Relaxed structures: LaCuO2

In LaCuO2, one Cu atom in 8 was replaced by Mg, Ni or Zn. All runs used one cell of 32 atoms, in which the atoms and the lattice relaxed.

LaCuO2 (R-3m), relaxed in PBEsol+U (SIESTA):
{"group": "R-3m", "cell": {"a": 3.827, "c": 16.994}, "sites": [["Cu", "3a", 0, 0, 0], ["La", "3b", 0, 0, 0.5], ["O", "6c", 0, 0, 0.1068]]}

Mg substituting for Cu in LaCuO2 (R-3m), 1 in 8, spin-polarized, relaxed in PBEsol (VASP):
{"group": "R-3m", "cell": {"a": 7.626, "c": 33.928}, "sites": [["Cu", "3b", 0, 0, 0.5], ["Cu", "9d", 0, 0.5, 0.5], ["Cu", "9e", 0, 0.5, 0], ["La", "6c", 0, 0, 0.2514], ["La", "18h", 0.0011, 0.5006, 0.2485], ["Mg", "3a", 0, 0, 0], ["O", "6c", 0, 0, 0.0554], ["O", "6c", 0, 0, 0.4473], ["O", "18h", 0.0035, 0.5017, 0.0534], ["O", "18h", 0.0043, 0.5021, 0.447]]}

Ni substituting for Cu in LaCuO2 (R-3m), 1 in 8, spin-polarized, relaxed in PBEsol (VASP):
{"group": "R-3m", "cell": {"a": 7.649, "c": 33.488}, "sites": [["Cu", "3b", 0, 0, 0.5], ["Cu", "9d", 0, 0.5, 0.5], ["Cu", "9e", 0, 0.5, 0], ["La", "6c", 0, 0, 0.2498], ["La", "18h", 0.0007, 0.5003, 0.2504], ["Ni", "3a", 0, 0, 0], ["O", "6c", 0, 0, 0.0525], ["O", "6c", 0, 0, 0.4464], ["O", "18h", 0.0006, 0.5003, 0.9464], ["O", "18h", 0.0015, 0.5008, 0.5536]]}

Zn substituting for Cu in LaCuO2 (R-3m), 1 in 8, spin-polarized, relaxed in PBEsol (VASP):
{"group": "R-3m", "cell": {"a": 7.648, "c": 33.708}, "sites": [["Cu", "3b", 0, 0, 0.5], ["Cu", "9d", 0, 0.5, 0.5], ["Cu", "9e", 0, 0.5, 0], ["La", "6c", 0, 0, 0.2508], ["La", "18h", 0.0022, 0.5011, 0.2493], ["O", "6c", 0, 0, 0.0547], ["O", "6c", 0, 0, 0.4469], ["O", "18h", 0.0016, 0.5008, 0.4467], ["O", "18h", 0.0018, 0.5009, 0.0536], ["Zn", "3a", 0, 0, 0]]}

Zn substituting for Cu in LaCuO2 (R-3m), 1 in 8, spin-polarized, relaxed in PBEsol+U (SIESTA):
{"group": "R-3m", "cell": {"a": 7.658, "c": 34.156}, "sites": [["Cu", "3b", 0, 0, 0.5], ["Cu", "9d", 0, 0.5, 0.5], ["Cu", "9e", 0, 0.5, 0], ["La", "6c", 0, 0, 0.2507], ["La", "18h", 0.0021, 0.501, 0.2491], ["O", "6c", 0, 0, 0.0548], ["O", "6c", 0, 0, 0.447], ["O", "18h", 0.0016, 0.5008, 0.4468], ["O", "18h", 0.0019, 0.501, 0.0536], ["Zn", "3a", 0, 0, 0]]}
